Relaxed structures: KO3Cl

Films of KO3Cl with (11-20) faces were cut to different thicknesses. Each has the bulk's composition, and bare surfaces. The in-plane lattice was held at the bulk's, and all atoms relaxed.

KO3Cl (R3m), relaxed in r2SCAN+D3(BJ):
{"group": "R3m", "cell": {"a": 5.727, "c": 8.259}, "sites": [["Cl", "3a", 0, 0, 0.4873], ["K", "3a", 0, 0, 0.9674], ["O", "9b", 0.194, 0.3879, 0.2231]]}

The (11-20) surface of KO3Cl (R3m), 8.6 Å film, relaxed in r2SCAN:
15
Lattice="6.564 0.1113 0 -0.8417 4.2798 0 0 0 21.1171" pbc="T T F"
O 1.022 2.013 6.813
Cl -0.274 2.153 7.542
O 5.713 0.902 7.713
K 2.969 0.265 7.811
O 0.089 2.643 8.91
O 3.436 2.662 9.361
K 6.169 0.316 10.559
O 2.414 0.858 10.559
Cl 2.597 2.345 10.559
O 3.436 2.662 11.756
O 0.089 2.643 12.207
K 2.969 0.265 13.306
O 5.713 0.902 13.404
Cl -0.274 2.153 13.575
O 1.022 2.013 14.304

The (11-20) surface of KO3Cl (R3m), 8.6 Å film, relaxed in PBEsol:
15
Lattice="6.717 0 0 -0.9343 4.3068 0 0 0 21.1171" pbc="T T F"
O 1.053 1.935 6.861
Cl -0.273 2.143 7.534
O 5.796 0.805 7.709
K 3.045 0.252 7.845
O 0.05 2.652 8.914
O 3.421 2.67 9.355
K 6.367 0.139 10.559
O 2.411 0.846 10.559
Cl 2.581 2.342 10.559
O 3.421 2.67 11.762
O 0.05 2.652 12.203
K 3.045 0.252 13.272
O 5.796 0.805 13.408
Cl -0.273 2.143 13.583
O 1.053 1.935 14.256

The (11-20) surface of KO3Cl (R3m), 8.6 Å film, relaxed in r2SCAN+D3(BJ):
15
Lattice="6.4198 0.1803 0 -0.7774 4.2315 0 0 0 21.1171" pbc="T T F"
O 0.994 2.069 6.769
Cl -0.275 2.144 7.551
O 5.623 0.938 7.704
K 2.895 0.287 7.797
O 0.128 2.605 8.918
O 3.418 2.645 9.362
K 6.002 0.408 10.559
O 2.388 0.848 10.559
Cl 2.575 2.333 10.559
O 3.418 2.645 11.755
O 0.128 2.605 12.199
K 2.895 0.287 13.32
O 5.623 0.938 13.413
Cl -0.275 2.144 13.566
O 0.994 2.069 14.348

The (11-20) surface of KO3Cl (R3m), 11.4 Å film, relaxed in r2SCAN:
20
Lattice="6.564 0.1113 0 -0.8417 4.2798 0 0 0 23.9704" pbc="T T F"
O 1.07 1.989 6.799
Cl -0.228 2.128 7.523
O 5.76 0.876 7.694
K 3.015 0.242 7.816
O 0.131 2.618 8.893
O 3.482 2.634 9.36
K 6.217 0.295 10.518
O 2.453 0.836 10.56
Cl 2.638 2.321 10.559
O 3.471 2.647 11.756
O 0.189 2.591 12.215
O 5.735 0.891 13.41
Cl 5.92 2.377 13.411
K 2.935 0.239 13.453
O 0.2 2.578 14.611
O 3.413 2.674 15.077
K 6.297 0.298 16.155
O 2.478 0.821 16.277
Cl 3.054 2.184 16.447
O 4.352 2.045 17.172

The (11-20) surface of KO3Cl (R3m), 11.4 Å film, relaxed in PBEsol:
20
Lattice="6.717 0 0 -0.9343 4.3068 0 0 0 23.9704" pbc="T T F"
O 1.128 1.881 6.849
Cl -0.204 2.118 7.496
O 5.845 0.792 7.687
K 3.111 0.217 7.878
O 0.103 2.649 8.872
O 3.486 2.629 9.4
K 6.402 0.148 10.488
O 2.444 0.806 10.579
Cl 2.626 2.299 10.594
O 3.446 2.62 11.808
O 0.088 2.62 12.162
O 5.803 0.806 13.392
Cl 5.984 2.299 13.377
K 3.044 0.148 13.483
O 0.127 2.629 14.571
O 3.462 2.649 15.098
K 6.47 0.217 16.092
O 2.486 0.792 16.283
Cl 3.154 2.118 16.475
O 4.486 1.881 17.121

The (11-20) surface of KO3Cl (R3m), 11.4 Å film, relaxed in r2SCAN+D3(BJ):
20
Lattice="6.4198 0.1803 0 -0.7774 4.2315 0 0 0 23.9704" pbc="T T F"
O 1.03 2.053 6.758
Cl -0.238 2.12 7.542
O 5.668 0.91 7.692
K 2.932 0.27 7.8
O 0.166 2.577 8.911
O 3.456 2.625 9.351
K 6.052 0.38 10.53
O 2.429 0.834 10.56
Cl 2.615 2.319 10.554
O 3.454 2.645 11.745
O 0.244 2.555 12.225
K 2.842 0.289 13.44
O 5.639 0.924 13.41
Cl 5.825 2.409 13.417
O 0.246 2.535 14.619
O 3.376 2.667 15.059
K 6.142 0.36 16.171
O 2.458 0.82 16.278
Cl 2.972 2.21 16.428
O 4.24 2.143 17.213

The (11-20) surface of KO3Cl (R3m), 14.3 Å film, relaxed in r2SCAN:
25
Lattice="6.564 0.1113 0 -0.8417 4.2798 0 0 0 26.8238" pbc="T T F"
O 1.099 1.974 6.792
Cl -0.199 2.113 7.516
O 5.788 0.862 7.687
K 3.045 0.227 7.802
O 0.159 2.604 8.886
O 3.509 2.621 9.348
K 6.248 0.279 10.52
O 2.479 0.821 10.547
Cl 2.663 2.307 10.545
O 3.491 2.633 11.744
O 0.218 2.571 12.213
K 2.962 0.23 13.412
O 5.756 0.877 13.412
Cl 5.945 2.361 13.412
O 0.218 2.571 14.61
O 3.491 2.633 15.08
K 6.248 0.279 16.304
O 2.479 0.821 16.277
Cl 2.663 2.307 16.279
O 3.509 2.621 17.475
O 0.159 2.604 17.938
K 3.045 0.227 19.021
O 5.788 0.862 19.137
Cl -0.199 2.113 19.307
O 1.099 1.974 20.032

The (11-20) surface of KO3Cl (R3m), 14.3 Å film, relaxed in PBEsol:
25
Lattice="6.717 0 0 -0.9343 4.3068 0 0 0 26.8238" pbc="T T F"
O 1.148 1.873 6.853
Cl -0.181 2.099 7.511
O 5.877 0.769 7.698
K 3.137 0.204 7.863
O 0.134 2.623 8.889
O 3.512 2.617 9.373
K 6.447 0.118 10.516
O 2.483 0.795 10.566
Cl 2.662 2.29 10.573
O 3.49 2.616 11.781
O 0.152 2.591 12.206
K 3.061 0.166 13.412
O 5.835 0.777 13.412
Cl 6.028 2.267 13.412
O 0.152 2.591 14.617
O 3.49 2.616 15.043
K 6.447 0.118 16.308
O 2.483 0.795 16.258
Cl 2.662 2.29 16.251
O 3.512 2.617 17.451
O 0.134 2.623 17.935
K 3.137 0.204 18.961
O 5.877 0.769 19.126
Cl -0.181 2.099 19.312
O 1.148 1.873 19.97

The (11-20) surface of KO3Cl (R3m), 14.3 Å film, relaxed in r2SCAN+D3(BJ):
25
Lattice="6.4198 0.1803 0 -0.7774 4.2315 0 0 0 26.8238" pbc="T T F"
O 1.053 2.041 6.754
Cl -0.214 2.106 7.539
O 5.692 0.896 7.689
K 2.957 0.257 7.791
O 0.189 2.564 8.908
O 3.48 2.613 9.346
K 6.078 0.368 10.532
Cl 2.637 2.304 10.545
O 2.454 0.819 10.551
O 3.472 2.63 11.74
O 0.266 2.543 12.215
K 2.877 0.272 13.412
O 5.663 0.919 13.412
Cl 5.848 2.403 13.412
O 0.266 2.543 14.609
O 3.472 2.63 15.084
K 6.078 0.368 16.291
O 2.454 0.819 16.273
Cl 2.637 2.304 16.279
O 3.48 2.613 17.478
O 0.189 2.564 17.916
K 2.957 0.257 19.032
O 5.692 0.896 19.135
Cl -0.214 2.106 19.284
O 1.053 2.041 20.069

The (11-20) surface of KO3Cl (R3m), 17.1 Å film, relaxed in r2SCAN:
30
Lattice="6.564 0.1113 0 -0.8417 4.2798 0 0 0 29.6772" pbc="T T F"
O 1.125 1.96 6.781
Cl -0.175 2.104 7.501
O 5.808 0.854 7.674
K 3.069 0.216 7.796
O 0.179 2.596 8.871
O 3.531 2.609 9.345
K 6.264 0.27 10.505
O 2.497 0.81 10.54
Cl 2.68 2.296 10.539
O 3.504 2.623 11.741
O 0.228 2.565 12.196
K 2.983 0.219 13.416
O 5.771 0.869 13.396
Cl 5.957 2.354 13.395
O 0.231 2.564 14.593
O 3.513 2.62 15.084
K 6.265 0.274 16.261
O 2.489 0.813 16.281
Cl 2.675 2.298 16.282
O 3.51 2.62 17.481
O 0.222 2.567 17.936
O 5.779 0.865 19.137
Cl 5.962 2.351 19.138
K 2.982 0.215 19.173
O 0.249 2.553 20.332
O 3.461 2.652 20.806
K 6.351 0.271 21.881
O 2.526 0.798 22.004
Cl 3.107 2.159 22.176
O 4.407 2.016 22.896

The (11-20) surface of KO3Cl (R3m), 17.1 Å film, relaxed in PBEsol:
30
Lattice="6.717 0 0 -0.9343 4.3068 0 0 0 29.6772" pbc="T T F"
O 1.173 1.857 6.849
Cl -0.156 2.088 7.504
O 5.897 0.759 7.695
K 3.162 0.192 7.868
O 0.157 2.616 8.88
O 3.536 2.604 9.385
K 6.464 0.113 10.504
O 2.504 0.781 10.573
Cl 2.682 2.275 10.582
O 3.506 2.6 11.793
O 0.16 2.583 12.184
K 3.094 0.147 13.438
O 5.857 0.771 13.404
Cl 6.046 2.262 13.395
O 0.177 2.592 14.594
O 3.535 2.592 15.083
K 6.453 0.147 16.239
O 2.499 0.771 16.274
Cl 2.688 2.262 16.282
O 3.519 2.583 17.494
O 0.147 2.6 17.884
O 5.863 0.781 19.105
Cl 6.04 2.275 19.095
K 3.106 0.113 19.173
O 0.177 2.604 20.292
O 3.515 2.616 20.797
K 6.52 0.192 21.809
O 2.539 0.759 21.982
Cl 3.202 2.088 22.173
O 4.532 1.857 22.828

The (11-20) surface of KO3Cl (R3m), 17.1 Å film, relaxed in r2SCAN+D3(BJ):
30
Lattice="6.4198 0.1803 0 -0.7774 4.2315 0 0 0 29.6772" pbc="T T F"
O 1.075 2.031 6.747
Cl -0.195 2.098 7.53
O 5.71 0.888 7.679
K 2.976 0.247 7.787
O 0.205 2.556 8.899
O 3.498 2.602 9.342
K 6.093 0.36 10.524
O 2.469 0.81 10.547
Cl 2.652 2.295 10.54
O 3.485 2.622 11.736
O 0.279 2.534 12.207
K 2.892 0.266 13.414
O 5.677 0.908 13.403
Cl 5.86 2.393 13.402
O 0.276 2.534 14.601
O 3.486 2.624 15.076
K 6.102 0.356 16.263
O 2.467 0.818 16.274
Cl 2.65 2.303 16.275
O 3.489 2.624 17.47
O 0.275 2.532 17.941
O 5.679 0.9 19.13
Cl 5.862 2.385 19.137
K 2.883 0.269 19.154
O 0.288 2.512 20.335
O 3.415 2.646 20.778
K 6.186 0.337 21.89
O 2.5 0.798 21.998
Cl 3.014 2.188 22.147
O 4.284 2.121 22.93
